Relaxed structures: W2Mo2S5Se3

In a sheet of W2Mo2S5Se3, every W atom was replaced by Nb or Re. Each began in the structure of W2Mo2S5Se3, and the atoms and the in-plane lattice relaxed within its symmetry.

A sheet of W2Mo2S5Se3, relaxed in PBE (VASP):
12
Lattice="11.1904 0 0 0 3.237 0 0 0 16.4723" pbc="T T F"
Se 3.731 0 6.486
S 9.321 0 6.703
S 0.893 1.619 6.719
S 6.564 1.619 6.713
W 5.598 0 8.225
Mo 2.796 1.619 8.215
W 11.16 0 8.258
Mo 8.419 1.619 8.266
S 3.73 0 9.735
S 9.328 0 9.816
Se 0.944 1.619 9.969
Se 6.521 1.619 9.964

A sheet of Nb2Mo2S5Se3, relaxed in PBE (VASP):
12
Lattice="11.5087 0 0 0 3.3276 0 0 0 16.506" pbc="T T F"
Se 3.806 0 6.532
S 9.556 0 6.75
S 0.948 1.664 6.756
S 6.771 1.664 6.756
Mo 2.855 1.664 8.235
Nb 5.784 0 8.252
Nb 11.503 0 8.273
Mo 8.645 1.664 8.282
S 3.808 0 9.72
S 9.564 0 9.806
Se 0.99 1.664 10.003
Se 6.74 1.664 10

A sheet of Re2Mo2S5Se3, relaxed in PBE (VASP):
12
Lattice="11.3595 0 0 0 3.1807 0 0 0 16.4704" pbc="T T F"
Se 3.708 0 6.409
S 9.542 0 6.65
S 0.906 1.59 6.771
S 6.684 1.59 6.863
Re 5.435 0 8.213
Mo 2.837 1.59 8.231
Re 11.307 0 8.269
Mo 8.77 1.59 8.259
S 3.725 0 9.829
Se 6.648 1.59 9.82
S 9.526 0 9.872
Se 0.962 1.59 9.961
